Relaxed structures: Ir2PdGa3

Shear strain was applied to Ir2PdGa3 between [100] and [001]. The strain is the decrease of the right angle between them, in hundredths of a radian. Only the atoms relaxed in the strained cells.

Ir2PdGa3 (P4/mmm), relaxed in optB88-vdW (VASP):
{"group": "P4/mmm", "cell": {"a": 2.95, "c": 10.063}, "sites": [["Ga", "1d", 0.5, 0.5, 0.5], ["Ga", "2h", 0.5, 0.5, 0.1739], ["Ir", "2g", 0, 0, 0.3351], ["Pd", "1a", 0, 0, 0]]}

Ir2PdGa3 (P4/mmm), relaxed in HSE06 (our DFT code):
{"group": "P4/mmm", "cell": {"a": 2.92, "c": 9.919}, "sites": [["Ga", "1d", 0.5, 0.5, 0.5], ["Ga", "2h", 0.5, 0.5, 0.1749], ["Ir", "2g", 0, 0, 0.3364], ["Pd", "1a", 0, 0, 0]]}

Ir2PdGa3 (P4/mmm), +1.5% shear strain between [100] and [001], relaxed in r2SCAN (our DFT code):
{"group": "P2/m", "cell": {"a": 2.915, "b": 2.915, "c": 9.972, "beta": 90.86}, "sites": [["Ga", "1h", 0.5, 0.5, 0.5], ["Ga", "2n", 0.4961, 0.5, 0.1743], ["Ir", "2m", 0.0009, 0, 0.6646], ["Pd", "1a", 0, 0, 0]]}

Ir2PdGa3 (P4/mmm), +1.5% shear strain between [100] and [001], relaxed in PBEsol (our DFT code):
{"group": "P2/m", "cell": {"a": 2.909, "b": 2.909, "c": 9.923, "beta": 90.86}, "sites": [["Ga", "1h", 0.5, 0.5, 0.5], ["Ga", "2n", 0.4964, 0.5, 0.1732], ["Ir", "2m", 0.0008, 0, 0.665], ["Pd", "1a", 0, 0, 0]]}

Ir2PdGa3 (P4/mmm), +1.5% shear strain between [100] and [001], relaxed in optB88-vdW (VASP):
{"group": "P2/m", "cell": {"a": 2.951, "b": 2.95, "c": 10.064, "beta": 90.86}, "sites": [["Ga", "1h", 0.5, 0.5, 0.5], ["Ga", "2n", 0.4954, 0.5, 0.1739], ["Ir", "2m", 0.0017, 0, 0.6649], ["Pd", "1a", 0, 0, 0]]}

Ir2PdGa3 (P4/mmm), +1.5% shear strain between [100] and [001], relaxed in HSE06 (our DFT code):
{"group": "P2/m", "cell": {"a": 2.92, "b": 2.92, "c": 9.919, "beta": 90.86}, "sites": [["Ga", "1h", 0.5, 0.5, 0.5], ["Ga", "2n", 0.4962, 0.5, 0.1749], ["Ir", "2m", 0.0013, 0, 0.6636], ["Pd", "1a", 0, 0, 0]]}

Ir2PdGa3 (P4/mmm), +3% shear strain between [100] and [001], relaxed in r2SCAN (our DFT code):
{"group": "P2/m", "cell": {"a": 2.915, "b": 2.915, "c": 9.972, "beta": 91.72}, "sites": [["Ga", "1h", 0.5, 0.5, 0.5], ["Ga", "2n", 0.492, 0.5, 0.1744], ["Ir", "2m", 0.0021, 0, 0.6646], ["Pd", "1a", 0, 0, 0]]}

Ir2PdGa3 (P4/mmm), +3% shear strain between [100] and [001], relaxed in PBEsol (our DFT code):
{"group": "P2/m", "cell": {"a": 2.909, "b": 2.909, "c": 9.924, "beta": 91.72}, "sites": [["Ga", "1h", 0.5, 0.5, 0.5], ["Ga", "2n", 0.4926, 0.5, 0.1733], ["Ir", "2m", 0.002, 0, 0.665], ["Pd", "1a", 0, 0, 0]]}

Ir2PdGa3 (P4/mmm), +3% shear strain between [100] and [001], relaxed in optB88-vdW (VASP):
{"group": "P2/m", "cell": {"a": 2.951, "b": 2.95, "c": 10.065, "beta": 91.72}, "sites": [["Ga", "1h", 0.5, 0.5, 0.5], ["Ga", "2n", 0.4911, 0.5, 0.174], ["Ir", "2m", 0.0029, 0, 0.6649], ["Pd", "1a", 0, 0, 0]]}

Ir2PdGa3 (P4/mmm), +3% shear strain between [100] and [001], relaxed in HSE06 (our DFT code):
{"group": "P2/m", "cell": {"a": 2.92, "b": 2.92, "c": 9.92, "beta": 91.72}, "sites": [["Ga", "1h", 0.5, 0.5, 0.5], ["Ga", "2n", 0.4923, 0.5, 0.175], ["Ir", "2m", 0.0025, 0, 0.6636], ["Pd", "1a", 0, 0, 0]]}

Ir2PdGa3 (P4/mmm), +4.5% shear strain between [100] and [001], relaxed in r2SCAN (our DFT code):
{"group": "P2/m", "cell": {"a": 2.916, "b": 2.915, "c": 9.974, "beta": 92.58}, "sites": [["Ga", "1h", 0.5, 0.5, 0.5], ["Ga", "2n", 0.4877, 0.5, 0.1745], ["Ir", "2m", 0.0035, 0, 0.6645], ["Pd", "1a", 0, 0, 0]]}

Ir2PdGa3 (P4/mmm), +4.5% shear strain between [100] and [001], relaxed in PBEsol (our DFT code):
{"group": "P2/m", "cell": {"a": 2.909, "b": 2.909, "c": 9.925, "beta": 92.58}, "sites": [["Ga", "1h", 0.5, 0.5, 0.5], ["Ga", "2n", 0.4886, 0.5, 0.1734], ["Ir", "2m", 0.0034, 0, 0.6649], ["Pd", "1a", 0, 0, 0]]}

Ir2PdGa3 (P4/mmm), +4.5% shear strain between [100] and [001], relaxed in optB88-vdW (VASP):
{"group": "P2/m", "cell": {"a": 2.951, "b": 2.95, "c": 10.066, "beta": 92.58}, "sites": [["Ga", "1h", 0.5, 0.5, 0.5], ["Ga", "2n", 0.4866, 0.5, 0.1741], ["Ir", "2m", 0.0044, 0, 0.6648], ["Pd", "1a", 0, 0, 0]]}

Ir2PdGa3 (P4/mmm), +4.5% shear strain between [100] and [001], relaxed in HSE06 (our DFT code):
{"group": "P2/m", "cell": {"a": 2.921, "b": 2.92, "c": 9.921, "beta": 92.58}, "sites": [["Ga", "1h", 0.5, 0.5, 0.5], ["Ga", "2n", 0.4881, 0.5, 0.1751], ["Ir", "2m", 0.0038, 0, 0.6636], ["Pd", "1a", 0, 0, 0]]}
